Relaxed structures: Pt4Pd3

Films of Pt4Pd3 with (010) faces were cut to different thicknesses. Each has the bulk's composition, and bare surfaces. The in-plane lattice was held at the bulk's, and all atoms relaxed.

The (010) surface of Pt4Pd3 (Immm), 3.9 Å film, relaxed in r2SCAN:
14
Lattice="19.448 0 0 0 2.7602 0 0 0 14.9523" pbc="T T F"
Pd 4.308 1.38 6.407
Pd 9.724 1.38 6.378
Pd 15.14 1.38 6.407
Pt 1.285 1.38 6.561
Pt 18.163 1.38 6.561
Pt 6.918 1.38 6.736
Pt 12.53 1.38 6.736
Pt 2.806 0 8.216
Pt 16.642 0 8.216
Pt 8.439 0 8.392
Pt 11.009 0 8.392
Pd 5.416 0 8.545
Pd 14.032 0 8.545
Pd 0 0 8.575

The (010) surface of Pt4Pd3 (Immm), 3.9 Å film, relaxed in PBEsol:
14
Lattice="19.3038 0 0 0 2.7479 0 0 0 14.9523" pbc="T T F"
Pd 9.652 1.374 6.375
Pd 4.203 1.374 6.463
Pd 15.101 1.374 6.463
Pt 1.299 1.374 6.616
Pt 6.853 1.374 6.648
Pt 12.451 1.374 6.648
Pt 18.005 1.374 6.616
Pt 2.799 0 8.305
Pt 8.353 0 8.337
Pt 10.951 0 8.337
Pt 16.505 0 8.305
Pd 5.449 0 8.49
Pd 13.855 0 8.49
Pd 0 0 8.577

The (010) surface of Pt4Pd3 (Immm), 5.9 Å film, relaxed in r2SCAN:
21
Lattice="19.448 0 0 0 2.7602 0 0 0 16.9045" pbc="T T F"
Pd 4.143 1.38 6.492
Pd 9.724 1.38 6.531
Pd 15.305 1.38 6.492
Pt 1.374 1.38 6.556
Pt 6.941 1.38 6.559
Pt 12.507 1.38 6.559
Pt 18.074 1.38 6.556
Pd 0 0 8.452
Pt 2.792 0 8.452
Pd 5.521 0 8.452
Pt 8.316 0 8.452
Pt 11.132 0 8.452
Pd 13.927 0 8.452
Pt 16.656 0 8.452
Pt 1.374 1.38 10.349
Pt 6.941 1.38 10.346
Pt 12.507 1.38 10.346
Pt 18.074 1.38 10.349
Pd 4.143 1.38 10.413
Pd 9.724 1.38 10.373
Pd 15.305 1.38 10.413

The (010) surface of Pt4Pd3 (Immm), 5.9 Å film, relaxed in PBEsol:
21
Lattice="19.3038 0 0 0 2.7479 0 0 0 16.9045" pbc="T T F"
Pd 4.118 1.374 6.516
Pd 9.652 1.374 6.546
Pd 15.185 1.374 6.516
Pt 1.365 1.374 6.566
Pt 6.885 1.374 6.574
Pt 12.419 1.374 6.574
Pt 17.939 1.374 6.566
Pd 0 0 8.452
Pt 2.769 0 8.452
Pd 5.483 0 8.452
Pt 8.26 0 8.452
Pt 11.044 0 8.452
Pd 13.821 0 8.452
Pt 16.535 0 8.452
Pt 1.365 1.374 10.339
Pt 6.885 1.374 10.331
Pt 12.419 1.374 10.331
Pt 17.939 1.374 10.339
Pd 4.118 1.374 10.388
Pd 9.652 1.374 10.359
Pd 15.185 1.374 10.388

The (010) surface of Pt4Pd3 (Immm), 7.8 Å film, relaxed in r2SCAN:
28
Lattice="19.448 0 0 0 2.7602 0 0 0 18.8568" pbc="T T F"
Pd 4.147 1.38 6.493
Pt 6.923 1.38 6.518
Pd 9.724 1.38 6.452
Pt 12.525 1.38 6.518
Pd 15.301 1.38 6.493
Pt 1.339 1.38 6.621
Pt 18.109 1.38 6.621
Pt 2.792 0 8.448
Pt 8.308 0 8.384
Pt 11.14 0 8.384
Pt 16.656 0 8.448
Pd 5.542 0 8.455
Pd 13.906 0 8.455
Pd 0 0 8.598
Pd 9.724 1.38 10.259
Pd 4.182 1.38 10.402
Pt 6.932 1.38 10.409
Pt 12.516 1.38 10.409
Pd 15.266 1.38 10.402
Pt 1.416 1.38 10.473
Pt 18.032 1.38 10.473
Pt 8.385 0 12.235
Pt 11.063 0 12.235
Pt 2.801 0 12.338
Pt 16.647 0 12.338
Pd 0 0 12.405
Pd 5.577 0 12.364
Pd 13.871 0 12.364

The (010) surface of Pt4Pd3 (Immm), 7.8 Å film, relaxed in PBEsol:
28
Lattice="19.3038 0 0 0 2.7479 0 0 0 18.8568" pbc="T T F"
Pd 4.12 1.374 6.526
Pt 6.869 1.374 6.548
Pd 9.652 1.374 6.501
Pt 12.435 1.374 6.548
Pd 15.184 1.374 6.526
Pt 1.335 1.374 6.623
Pt 17.969 1.374 6.623
Pt 8.25 0 8.408
Pt 11.054 0 8.408
Pt 2.77 0 8.452
Pd 5.502 0 8.463
Pd 13.802 0 8.463
Pt 16.534 0 8.452
Pd 0 0 8.573
Pd 9.652 1.374 10.284
Pt 1.402 1.374 10.449
Pd 4.15 1.374 10.394
Pt 6.882 1.374 10.405
Pt 12.422 1.374 10.405
Pd 15.154 1.374 10.394
Pt 17.902 1.374 10.449
Pt 8.317 0 12.233
Pt 10.987 0 12.233
Pt 2.783 0 12.308
Pd 5.532 0 12.331
Pd 13.772 0 12.331
Pt 16.521 0 12.308
Pd 0 0 12.356

The (010) surface of Pt4Pd3 (Immm), 9.8 Å film, relaxed in r2SCAN:
35
Lattice="19.448 0 0 0 2.7602 0 0 0 20.8091" pbc="T T F"
Pd 4.175 1.38 6.467
Pt 6.957 1.38 6.532
Pd 9.724 1.38 6.509
Pt 12.491 1.38 6.532
Pd 15.273 1.38 6.467
Pt 1.345 1.38 6.567
Pt 18.103 1.38 6.567
Pt 2.805 0 8.404
Pd 5.549 0 8.449
Pt 8.325 0 8.446
Pt 11.123 0 8.446
Pd 13.898 0 8.449
Pt 16.643 0 8.404
Pd 0 0 8.532
Pt 1.446 1.38 10.405
Pd 4.165 1.38 10.405
Pt 6.936 1.38 10.405
Pd 9.724 1.38 10.405
Pt 12.512 1.38 10.405
Pd 15.283 1.38 10.405
Pt 18.002 1.38 10.405
Pd 0 0 12.278
Pt 2.805 0 12.405
Pd 5.549 0 12.36
Pt 8.325 0 12.363
Pt 11.123 0 12.363
Pd 13.898 0 12.36
Pt 16.643 0 12.405
Pt 1.345 1.38 14.242
Pt 18.103 1.38 14.242
Pd 4.175 1.38 14.342
Pt 6.957 1.38 14.278
Pd 9.724 1.38 14.301
Pt 12.491 1.38 14.278
Pd 15.273 1.38 14.342

The (010) surface of Pt4Pd3 (Immm), 9.8 Å film, relaxed in PBEsol:
35
Lattice="19.3038 0 0 0 2.7479 0 0 0 20.8091" pbc="T T F"
Pd 4.144 1.374 6.514
Pd 9.652 1.374 6.545
Pd 15.16 1.374 6.514
Pt 1.341 1.374 6.585
Pt 6.895 1.374 6.563
Pt 12.409 1.374 6.563
Pt 17.962 1.374 6.585
Pt 2.779 0 8.424
Pt 16.524 0 8.424
Pd 0 0 8.527
Pd 5.508 0 8.467
Pt 8.265 0 8.459
Pt 11.039 0 8.459
Pd 13.796 0 8.467
Pt 1.421 1.374 10.405
Pd 4.13 1.374 10.405
Pt 6.885 1.374 10.405
Pd 9.652 1.374 10.405
Pt 12.418 1.374 10.405
Pd 15.174 1.374 10.405
Pt 17.883 1.374 10.405
Pd 0 0 12.283
Pd 5.508 0 12.342
Pt 8.265 0 12.35
Pt 11.039 0 12.35
Pd 13.796 0 12.342
Pt 2.779 0 12.385
Pt 16.524 0 12.385
Pt 1.341 1.374 14.224
Pt 6.895 1.374 14.246
Pt 12.409 1.374 14.246
Pt 17.962 1.374 14.224
Pd 4.144 1.374 14.295
Pd 9.652 1.374 14.264
Pd 15.16 1.374 14.295
